GaAlPBi (P1)

This crystal was derived from GaAlAsBi (Pmm2; itself made from GaAs by substitution) by replacing As by Sb, then replacing Sb by P, then rearranging the P and Bi atoms into a pattern of space group P1.

We optimised the atoms and lattice with plane-wave PBE in VASP. For comparison we relaxed it with the machine-learned potential PET-OMat-S.

Computing times, on virtual CPUs of a shared server
Method | k-points | One run
PBE (VASP) | 4×4×4 | not given
MS2 (GPAW) | 4×4×4 | 27 min on 8 CPUs
HSE06 (VASP) | 2×2×2 | not given
PET-OMat-S | n/a | under 1 s on 1 CPU
One run is the wall time to compute the 16-atom cell from scratch, at fixed geometry with those k-points, plus any analysis of its bands, orbitals and charges, which differs between methods.

The formation energy's elemental references include orthorhombic P.

The crystal is triclinic, P1 (No. 1), with a = 8.420 Å, b = 8.424 Å, c = 8.437 Å, α = 89.9°, β = 60.1°, γ = 60.1°. Its sites are Al (0.000, 0.021, 0.022), (0.486, 0.505, 0.025), (0.467, 0.040, 0.511), (0.046, 0.472, 0.476); Ga (0.009, 0.483, 0.000), (0.472, 0.015, 0.012), (0.507, 0.483, 0.482), (0.015, 0.985, 0.468); P (0.254, 0.373, 0.125), (0.750, 0.374, 0.126), (0.254, 0.872, 0.122), (0.248, 0.384, 0.627); Bi (0.749, 0.880, 0.127), (0.755, 0.371, 0.628), (0.242, 0.877, 0.629), (0.746, 0.865, 0.618).

Method | Formation energy (eV/atom) | Volume per atom (Å³) | Bulk modulus (GPa)
PBE | −0.117 | 26.55 | n/a
PET-OMat-S | −0.109 | 26.70 | 50

It has no band gap in PBE.

At 0 K, PET-OMat-S finds no imaginary vibration at the zone centre. In PBE another ordering, of space group Pmm2, lies 9 meV/atom lower.